Relaxed structures: La5Ru2Au

In La5Ru2Au, one Ru atom in 8 was replaced by Co or Ni. All runs used one cell of 32 atoms, in which the atoms and the lattice relaxed.

La5Ru2Au (Fmmm), relaxed in r2SCAN+rVV10:
{"group": "Fmmm", "cell": {"a": 11.092, "b": 11.101, "c": 13.967}, "sites": [["Au", "8f", 0.25, 0.25, 0.25], ["La", "8e", 0.25, 0.25, 0], ["La", "16m", 0, 0.166, 0.3661], ["La", "16n", 0.1658, 0, 0.1338], ["Ru", "8g", 0.1406, 0, 0.5], ["Ru", "8h", 0, 0.1406, 0]]}

La5Ru2Au (Fmmm), relaxed in HSE06:
{"group": "Fmmm", "cell": {"a": 11.152, "b": 11.166, "c": 14.252}, "sites": [["Au", "8f", 0.25, 0.25, 0.25], ["La", "8e", 0.25, 0.25, 0], ["La", "16m", 0, 0.1667, 0.3686], ["La", "16n", 0.1667, 0, 0.1313], ["Ru", "8g", 0.1432, 0, 0.5], ["Ru", "8h", 0, 0.1434, 0]]}

Co substituting for Ru in La5Ru2Au (Fmmm), 1 in 8, relaxed in r2SCAN:
{"group": "Cmm2", "cell": {"a": 11.159, "b": 14.139, "c": 11.104}, "sites": [["Au", "4c", 0.25, 0.25, 0.5], ["Au", "4c", 0.25, 0.25, 0.9997], ["Co", "2b", 0, 0.5, 0.1095], ["La", "4d", 0.2462, 0.5, 0.0018], ["La", "4d", 0.2496, 0, 0.4993], ["La", "4e", 0, 0.1319, 0.082], ["La", "4e", 0, 0.1325, 0.4159], ["La", "4e", 0, 0.3677, 0.5836], ["La", "4e", 0, 0.3684, 0.918], ["La", "8f", 0.1652, 0.367, 0.25], ["La", "8f", 0.1668, 0.1325, 0.751], ["Ru", "2a", 0, 0, 0.6097], ["Ru", "2a", 0, 0, 0.8921], ["Ru", "2b", 0, 0.5, 0.3838], ["Ru", "4d", 0.1396, 0.5, 0.7508], ["Ru", "4d", 0.1421, 0, 0.2494]]}

Co substituting for Ru in La5Ru2Au (Fmmm), 1 in 8, relaxed in PBEsol:
{"group": "Cmm2", "cell": {"a": 10.977, "b": 13.868, "c": 10.926}, "sites": [["Au", "4c", 0.25, 0.25, 0.4997], ["Au", "4c", 0.25, 0.25, 0.9998], ["Co", "2b", 0, 0.5, 0.113], ["La", "4d", 0.2475, 0.5, 0.0011], ["La", "4d", 0.2496, 0, 0.4997], ["La", "4e", 0, 0.134, 0.0826], ["La", "4e", 0, 0.1343, 0.4156], ["La", "4e", 0, 0.3659, 0.5837], ["La", "4e", 0, 0.367, 0.9183], ["La", "8f", 0.1652, 0.3656, 0.2496], ["La", "8f", 0.1663, 0.1346, 0.7506], ["Ru", "2a", 0, 0, 0.6119], ["Ru", "2a", 0, 0, 0.8893], ["Ru", "2b", 0, 0.5, 0.3822], ["Ru", "4d", 0.1374, 0.5, 0.7515], ["Ru", "4d", 0.1395, 0, 0.2493]]}

Co substituting for Ru in La5Ru2Au (Fmmm), 1 in 8, relaxed in r2SCAN+rVV10:
{"group": "Cmm2", "cell": {"a": 11.09, "b": 13.976, "c": 11.039}, "sites": [["Au", "4c", 0.25, 0.25, 0.4998], ["Au", "4c", 0.25, 0.25, 0.9996], ["Co", "2b", 0, 0.5, 0.1107], ["La", "4d", 0.2461, 0.5, 0.0019], ["La", "4d", 0.2495, 0, 0.4994], ["La", "4e", 0, 0.1332, 0.0823], ["La", "4e", 0, 0.1338, 0.4156], ["La", "4e", 0, 0.3663, 0.5839], ["La", "4e", 0, 0.3671, 0.9177], ["La", "8f", 0.1649, 0.3657, 0.2499], ["La", "8f", 0.1664, 0.1339, 0.751], ["Ru", "2a", 0, 0, 0.6106], ["Ru", "2a", 0, 0, 0.8912], ["Ru", "2b", 0, 0.5, 0.3829], ["Ru", "4d", 0.1388, 0.5, 0.7509], ["Ru", "4d", 0.1411, 0, 0.2494]]}

Co substituting for Ru in La5Ru2Au (Fmmm), 1 in 8, relaxed in HSE06:
{"group": "Cmm2", "cell": {"a": 11.135, "b": 14.257, "c": 11.13}, "sites": [["Au", "4c", 0.25, 0.25, 0.0001], ["Au", "4c", 0.25, 0.25, 0.4998], ["Co", "2b", 0, 0.5, 0.1047], ["La", "4d", 0.2469, 0.5, 0.001], ["La", "4d", 0.2494, 0, 0.4997], ["La", "4e", 0, 0.1312, 0.082], ["La", "4e", 0, 0.1317, 0.4166], ["La", "4e", 0, 0.3686, 0.5831], ["La", "4e", 0, 0.3696, 0.9182], ["La", "8f", 0.1663, 0.3684, 0.2505], ["La", "8f", 0.1672, 0.1314, 0.7511], ["Ru", "2a", 0, 0, 0.6072], ["Ru", "2a", 0, 0, 0.8945], ["Ru", "2b", 0, 0.5, 0.3872], ["Ru", "4d", 0.1416, 0.5, 0.7508], ["Ru", "4d", 0.1448, 0, 0.2486]]}

Ni substituting for Ru in La5Ru2Au (Fmmm), 1 in 8, relaxed in r2SCAN:
{"group": "Cmm2", "cell": {"a": 11.198, "b": 14.136, "c": 11.096}, "sites": [["Au", "4c", 0.25, 0.25, 0.4997], ["Au", "4c", 0.25, 0.25, 0.9993], ["La", "4d", 0.2491, 0, 0.5008], ["La", "4d", 0.2498, 0.5, 0.0005], ["La", "4e", 0, 0.132, 0.4164], ["La", "4e", 0, 0.1332, 0.0817], ["La", "4e", 0, 0.3679, 0.5799], ["La", "4e", 0, 0.3682, 0.9119], ["La", "8f", 0.1666, 0.1335, 0.7501], ["La", "8f", 0.1688, 0.3658, 0.2521], ["Ni", "2b", 0, 0.5, 0.122], ["Ru", "2a", 0, 0, 0.6101], ["Ru", "2a", 0, 0, 0.8909], ["Ru", "2b", 0, 0.5, 0.3811], ["Ru", "4d", 0.1379, 0.5, 0.755], ["Ru", "4d", 0.1421, 0, 0.2483]]}

Ni substituting for Ru in La5Ru2Au (Fmmm), 1 in 8, relaxed in PBEsol:
{"group": "Cmm2", "cell": {"a": 11.002, "b": 13.868, "c": 10.93}, "sites": [["Au", "4c", 0.25, 0.25, 0.5], ["Au", "4c", 0.25, 0.25, 0.9993], ["La", "4d", 0.2493, 0, 0.5006], ["La", "4d", 0.25, 0, 0.0004], ["La", "4e", 0, 0.134, 0.416], ["La", "4e", 0, 0.135, 0.0824], ["La", "4e", 0, 0.3661, 0.9131], ["La", "4e", 0, 0.3662, 0.5809], ["La", "8f", 0.1664, 0.135, 0.75], ["La", "8f", 0.1684, 0.3641, 0.2518], ["Ni", "2b", 0, 0.5, 0.122], ["Ru", "2a", 0, 0, 0.6121], ["Ru", "2a", 0, 0, 0.8887], ["Ru", "2b", 0, 0.5, 0.3791], ["Ru", "4d", 0.1362, 0.5, 0.7543], ["Ru", "4d", 0.1396, 0, 0.2484]]}

Ni substituting for Ru in La5Ru2Au (Fmmm), 1 in 8, relaxed in r2SCAN+rVV10:
{"group": "Cmm2", "cell": {"a": 11.13, "b": 13.975, "c": 11.031}, "sites": [["Au", "4c", 0.25, 0.25, 0.5001], ["Au", "4c", 0.25, 0.25, 0.9995], ["La", "4d", 0.2492, 0, 0.5007], ["La", "4d", 0.2496, 0.5, 0.0005], ["La", "4e", 0, 0.1334, 0.4163], ["La", "4e", 0, 0.1344, 0.0822], ["La", "4e", 0, 0.3668, 0.5807], ["La", "4e", 0, 0.3668, 0.9125], ["La", "8f", 0.1663, 0.1347, 0.75], ["La", "8f", 0.1685, 0.3645, 0.2519], ["Ni", "2b", 0, 0.5, 0.122], ["Ru", "2a", 0, 0, 0.6108], ["Ru", "2a", 0, 0, 0.8899], ["Ru", "2b", 0, 0.5, 0.3796], ["Ru", "4d", 0.1374, 0.5, 0.7543], ["Ru", "4d", 0.1412, 0, 0.2483]]}

Ni substituting for Ru in La5Ru2Au (Fmmm), 1 in 8, relaxed in HSE06:
{"group": "Cmm2", "cell": {"a": 11.179, "b": 14.218, "c": 11.164}, "sites": [["Au", "4c", 0.25, 0.25, 0.4985], ["Au", "4c", 0.25, 0.25, 0.9995], ["La", "4d", 0.2479, 0, 0.501], ["La", "4d", 0.2484, 0, 0.9989], ["La", "4e", 0, 0.1318, 0.4167], ["La", "4e", 0, 0.1332, 0.0817], ["La", "4e", 0, 0.369, 0.578], ["La", "4e", 0, 0.3696, 0.9093], ["La", "8f", 0.1664, 0.1325, 0.7496], ["La", "8f", 0.1702, 0.3675, 0.2523], ["Ni", "2b", 0, 0.5, 0.1245], ["Ru", "2a", 0, 0, 0.6066], ["Ru", "2a", 0, 0, 0.8922], ["Ru", "2b", 0, 0.5, 0.3894], ["Ru", "4d", 0.1393, 0.5, 0.7589], ["Ru", "4d", 0.1445, 0, 0.2473]]}
